Relaxed structures: Sr2ZrTiO6

In Sr2ZrTiO6, every Ti atom was replaced by Nb, Sn or Hf. Each began in the structure of Sr2ZrTiO6, and the atoms and the lattice relaxed within its symmetry.

Sr2ZrHfO6 (P4mm), held on the lattice of Sr2ZrTiO6, relaxed in PBEsol (VASP):
{"group": "P4mm", "cell": {"a": 4.003, "c": 8.157}, "sites": [["Hf", "1a", 0, 0, 0.2483], ["O", "1a", 0, 0, 0.4898], ["O", "1a", 0, 0, 0.9931], ["O", "2c", 0, 0.5, 0.2294], ["O", "2c", 0, 0.5, 0.7261], ["Sr", "1b", 0.5, 0.5, 0.0126], ["Sr", "1b", 0.5, 0.5, 0.5088], ["Zr", "1a", 0, 0, 0.7485]]}
